Monoclinic CuTaF6 from first principles

CuTaF6 was built from PdTaF6 (P-1) by replacing Pd by Cu.

r2SCAN+rVV10: meta-GGA DFT (VASP), gave the structure
rev-vdW-DF2: plane-wave DFT (VASP), relaxed for itself

Computing times, on virtual CPUs of a shared Intel Xeon server
Method | k-points | One run
r2SCAN+rVV10 (VASP) | 8×8×8 | 5 min on 8 CPUs
rev-vdW-DF2 (VASP) | 8×8×8 | 4.7 min on 12 CPUs
One run is the wall time to compute the 8-atom cell from scratch, at fixed geometry with those k-points, plus any analysis of its bands, orbitals and charges, which differs between methods.

The cell's proportions changed by 32% as it relaxed. A machine-learned potential finds that this structure, once disturbed, distorts and gains at least 7 meV per atom.

The crystal is monoclinic (C2/m). Its primitive cell in extended XYZ format, in Å:
8
Lattice="5.2278 -0.0297 -0.3054 2.1837 4.6257 0.1096 2.2724 1.2505 4.5493" pbc="T T T"
F 4.286 4.543 3.046
F 5.398 1.304 1.307
F 3.198 2.907 1.18
F 6.486 2.94 3.173
F 4.015 1.902 3.578
F 5.668 3.944 0.776
Cu 0 0 0
Ta 4.842 2.923 2.177

Ta has 6 F at 1.92 Å; Cu has 6 F at 2.10 to 2.26 Å.

Band gap (eV): r2SCAN+rVV10 gives 1.11, rev-vdW-DF2 gives 1.00
Formation energy (eV/atom): r2SCAN+rVV10 gives −2.903, rev-vdW-DF2 gives −2.733
Volume per atom (Å³): r2SCAN+rVV10 gives 14.00, rev-vdW-DF2 gives 14.83
Harmonic-mean electron mass (m_e): rev-vdW-DF2 gives 3.347

In r2SCAN+rVV10 the gap is nearly direct; the valence edge is mainly Cu d; the conduction edge is mainly Ta d.